Relaxed structures: In2GaN2As

In In2GaN2As, every Ga atom was replaced by B or Al. Each began in the structure of In2GaN2As, and the atoms and the lattice relaxed within its symmetry.

In2AlN2As (Imm2), held on the lattice of In2GaN2As, relaxed in PBEsol (Quantum ESPRESSO):
{"group": "Imm2", "cell": {"a": 3.677, "b": 10.719, "c": 5.279}, "sites": [["Al", "2a", 0, 0, 0.9247], ["As", "2b", 0, 0.5, 0.7215], ["In", "4d", 0, 0.3133, 0.0373], ["N", "4d", 0, 0.1589, 0.7646]]}
